Crystal record: Zr3BiN (Cmcm)

Zr3BiN was derived from Zr3AlN (Cmcm) by replacing Al by Bi.

Structure relaxed by PBE in the program Quantum ESPRESSO. Relaxed separately: the machine-learned potential PET-OMat-S and revTPSS (VASP).

Computing times, on virtual CPUs of a shared server
Method | k-points | One run
PBE (Quantum ESPRESSO) | 9×9×4 | 4.2 min on 8 CPUs
revTPSS (VASP) | 9×9×4 | not given
PET-OMat-S | n/a | under 1 s on 1 CPU
One run is the wall time to compute the 10-atom cell from scratch, at fixed geometry with those k-points, plus any analysis of its bands, orbitals and charges, which differs between methods.

The density of states is a broadened average over interpolated bands, and can be 20% or more from the value at the Fermi level itself.

Property | Method and value
Formation energy (eV/atom) | PBE gives −0.915, PET-OMat-S gives −0.912
Volume per atom (Å³) | PBE gives 19.19, PET-OMat-S gives 19.35, revTPSS gives 18.68
Bulk modulus (GPa) | PET-OMat-S gives 109
Density of states at E_F (states/eV per atom) | PBE gives 0.65, revTPSS gives 0.60

It has no band gap in PBE, and the states at the Fermi level are mainly Zr d.

At 0 K, PET-OMat-S finds no imaginary vibration in a supercell of 80 atoms.

The crystal is orthorhombic (Cmcm). Its primitive cell in POSCAR format:
Zr3BiN
1.0
-5.3996 -3.4155 0
6.3891 0.0159 0
0 0 8.8268
N Bi Zr
2 2 6
Direct
0 0 0
0 0 0.5
0.2568 0.7432 0.75
0.7432 0.2568 0.25
0.0424 0.9576 0.25
0.9576 0.0424 0.75
0.3838 0.6162 0.0471
0.6162 0.3838 0.9529
0.6162 0.3838 0.5471
0.3838 0.6162 0.4529